Sr2LuV3O8 (P4mm)

The starting structure is that of Ba2YFe3O8 (P4/mmm), with Fe replaced by V, Ba replaced by Sr, and Y replaced by Lu.

Method
VASP relaxed the atoms and the lattice in PBE+U, with PBE PAW potentials (O, V_pv, Sr_sv, Lu_3), a 520 eV cutoff, Gaussian smearing of 0.05 eV, U = 3.25 eV on V d and 6×6×1 k-points along the computed cell's own vectors. r2SCAN was run once at that geometry, with no U, from the same starting spins. The spins are collinear and spin–orbit coupling is left out, so no moment has an orbital part. An atom's moment is the part within a sphere round it, so the atoms' moments needn't add up to the cell's. In a test, such moments on V to Ni lay typically 0.2 to 0.4 μB from measured ordered moments. In a test, a search of spin orders like the one below ended with antiparallel spins for three in four known antiferromagnets, and with parallel ones for seven in eight ferromagnets.

Computing times, on virtual CPUs of a shared server
Method | k-points | Work | Runs | Total CPU time
PBE+U (VASP) | 6×6×1 | 1 cell of 28 atoms, relaxed | 20 | 28 h
r2SCAN (VASP) | 6×6×1 | 1 cell of 28 atoms, fixed geometry | 1 | 7.8 h
A total includes any relaxation, mostly from another method's geometry, and further runs for band edges, spin states, other properties or references, whose cells and meshes can differ.

The relaxed crystal lies within 0.1 Å of the higher symmetry P4/mmm. In a test of crystals so near a higher symmetry, about one in twenty had stopped over 1 meV per atom short of its minimum. With the Lu_3 pseudopotential, Lu's bonds to O and F come out up to about 1% shorter than in all-electron runs with the same functional, and volumes up to 4% smaller. The PBE+U formation energy is against the pure elements, each relaxed by the same method but with no U on V. It includes the fitted corrections of Wang et al. (2021) that the Materials Project uses: −0.687 eV for each O and −1.700 eV for each V. In a test on known compounds, such values lay typically 0.05 eV per atom from measured enthalpies, and over 0.18 in one case of ten. It doesn't show whether the crystal is stable against other compounds.

Structure
The crystal is tetragonal (P4mm). Its 28-atom cell in POSCAR format:
Sr2LuV3O8
1.0
3.9117 0 0
0 3.9117 0
0 0 23.761
O V Sr Lu
16 6 4 2
Direct
0 0.4994 0.1931
0.5 0.9994 0.1931
0.5 0.9994 0.9996
0 0.9994 0.0904
0 0.4994 0.3066
0.5 0.9994 0.3066
0 0.9994 0.409
0 0.4994 0.9996
0 0.4994 0.6931
0.5 0.9994 0.6931
0.5 0.9994 0.4996
0 0.9994 0.5904
0 0.4994 0.8066
0.5 0.9994 0.8066
0 0.9994 0.909
0 0.4994 0.4996
0 0.9994 0.1702
0 0.9994 0.9994
0 0.9994 0.3293
0 0.9994 0.6702
0 0.9994 0.4994
0 0.9994 0.8293
0.5 0.4994 0.0758
0.5 0.4994 0.4233
0.5 0.4994 0.5758
0.5 0.4994 0.9233
0.5 0.4994 0.2497
0.5 0.4994 0.7497

Spin moments in μB, in the same order of atoms:
PBE+U: 0.00 0.00 0.00 0.00 0.00 0.00 0.00 0.00 0.00 0.00 0.00 0.00 0.00 0.00 0.00 0.00 1.87 1.83 1.85 −1.87 −1.83 −1.85 0.00 0.00 0.00 0.00 0.02 −0.02
r2SCAN: 0.00 0.00 −0.01 −0.04 −0.01 −0.01 −0.02 −0.01 0.00 0.00 0.01 0.04 0.01 0.01 0.02 0.01 1.87 1.74 1.87 −1.88 −1.75 −1.86 0.01 0.00 −0.01 0.00 0.04 −0.04

Results
Property | Method and value
Net spin moment of the 28-atom cell | PBE+U gives 0.00 μB, r2SCAN gives 0.00 μB
Formation energy | PBE+U gives −2.954 eV/atom
Volume | PBE+U gives 12.99 Å³ per atom

In PBE+U the state given has antiparallel spins that cancel, and a gap at the computed k-points. Its spins started with sizes of 3 μB on V. The cell was doubled to hold this order. The crystal was first relaxed from a start with parallel spins, and two other patterns of signs were then tried at that geometry. The lower lay 87 meV per atom of V below the first state, so it was relaxed in its turn and was taken further. The first had parallel spins, with a net moment of 12.00 μB for this cell. An order that wasn't tried may lie lower. While the symmetry was kept, the lowest of these states had partly filled d levels and no gap. So it was relaxed again with no symmetry, which lets the d orbitals fill otherwise. That lowered it by 51 meV per atom, and gave the structure and values here. The orders weren't compared again. Any distortions of under 0.02 Å were then averaged out. The crystal started in the space group P4/mmm and ended in P4mm. That change may belong to this one state at 0 K, and need not be seen in a sample.